Relaxed structures: MgZrTiO5

Hydrostatic pressure was applied to MgZrTiO5. The atoms and the lattice relaxed at each pressure.

MgZrTiO5 (Cmc21), relaxed in r2SCAN:
{"group": "Cmc2_1", "cell": {"a": 3.872, "b": 10.06, "c": 10.19}, "sites": [["Mg", "4a", 0, 0.1907, 0.7549], ["O", "4a", 0, 0.0344, 0.8816], ["O", "4a", 0, 0.0603, 0.6083], ["O", "4a", 0, 0.2268, 0.2566], ["O", "4a", 0, 0.3092, 0.9324], ["O", "4a", 0, 0.3097, 0.5632], ["Ti", "4a", 0, 0.1374, 0.433], ["Zr", "4a", 0, 0.1327, 0.0701]]}

MgZrTiO5 (Cmc21), at 2 GPa, relaxed in r2SCAN:
{"group": "Cmc2_1", "cell": {"a": 3.86, "b": 10.022, "c": 10.136}, "sites": [["Mg", "4a", 0, 0.1911, 0.7549], ["O", "4a", 0, 0.0346, 0.881], ["O", "4a", 0, 0.0604, 0.6088], ["O", "4a", 0, 0.2278, 0.2567], ["O", "4a", 0, 0.3097, 0.5633], ["O", "4a", 0, 0.3098, 0.9323], ["Ti", "4a", 0, 0.1375, 0.4329], ["Zr", "4a", 0, 0.1325, 0.0701]]}

MgZrTiO5 (Cmc21), at 2 GPa, relaxed in PBEsol:
{"group": "Cmc2_1", "cell": {"a": 3.85, "b": 10.005, "c": 10.115}, "sites": [["Mg", "4a", 0, 0.1921, 0.7548], ["O", "4a", 0, 0.0353, 0.8813], ["O", "4a", 0, 0.0597, 0.609], ["O", "4a", 0, 0.2264, 0.2565], ["O", "4a", 0, 0.3087, 0.5627], ["O", "4a", 0, 0.3105, 0.9327], ["Ti", "4a", 0, 0.1369, 0.4335], ["Zr", "4a", 0, 0.1331, 0.0694]]}

MgZrTiO5 (Cmc21), at 4 GPa, relaxed in r2SCAN:
{"group": "Cmc2_1", "cell": {"a": 3.847, "b": 9.991, "c": 10.086}, "sites": [["Mg", "4a", 0, 0.1914, 0.7549], ["O", "4a", 0, 0.0348, 0.8806], ["O", "4a", 0, 0.0606, 0.6092], ["O", "4a", 0, 0.2288, 0.2567], ["O", "4a", 0, 0.3096, 0.5634], ["O", "4a", 0, 0.3103, 0.9321], ["Ti", "4a", 0, 0.1376, 0.4328], ["Zr", "4a", 0, 0.1324, 0.0702]]}

MgZrTiO5 (Cmc21), at 4 GPa, relaxed in PBEsol:
{"group": "Cmc2_1", "cell": {"a": 3.838, "b": 9.97, "c": 10.062}, "sites": [["Mg", "4a", 0, 0.1924, 0.7548], ["O", "4a", 0, 0.0354, 0.8808], ["O", "4a", 0, 0.0598, 0.6095], ["O", "4a", 0, 0.2275, 0.2566], ["O", "4a", 0, 0.3087, 0.5628], ["O", "4a", 0, 0.311, 0.9326], ["Ti", "4a", 0, 0.1371, 0.4334], ["Zr", "4a", 0, 0.133, 0.0695]]}

MgZrTiO5 (Cmc21), at 8 GPa, relaxed in r2SCAN:
{"group": "Cmc2_1", "cell": {"a": 3.826, "b": 9.924, "c": 9.988}, "sites": [["Mg", "4a", 0, 0.1921, 0.755], ["O", "4a", 0, 0.035, 0.8796], ["O", "4a", 0, 0.061, 0.6099], ["O", "4a", 0, 0.2308, 0.2568], ["O", "4a", 0, 0.3098, 0.5637], ["O", "4a", 0, 0.3111, 0.9319], ["Ti", "4a", 0, 0.1379, 0.4327], ["Zr", "4a", 0, 0.1321, 0.0704]]}

MgZrTiO5 (Cmc21), at 8 GPa, relaxed in PBEsol:
{"group": "Cmc2_1", "cell": {"a": 3.816, "b": 9.904, "c": 9.961}, "sites": [["Mg", "4a", 0, 0.1931, 0.7549], ["O", "4a", 0, 0.0357, 0.8798], ["O", "4a", 0, 0.0602, 0.6103], ["O", "4a", 0, 0.2296, 0.2567], ["O", "4a", 0, 0.3089, 0.5631], ["O", "4a", 0, 0.3119, 0.9324], ["Ti", "4a", 0, 0.1373, 0.4332], ["Zr", "4a", 0, 0.1326, 0.0696]]}
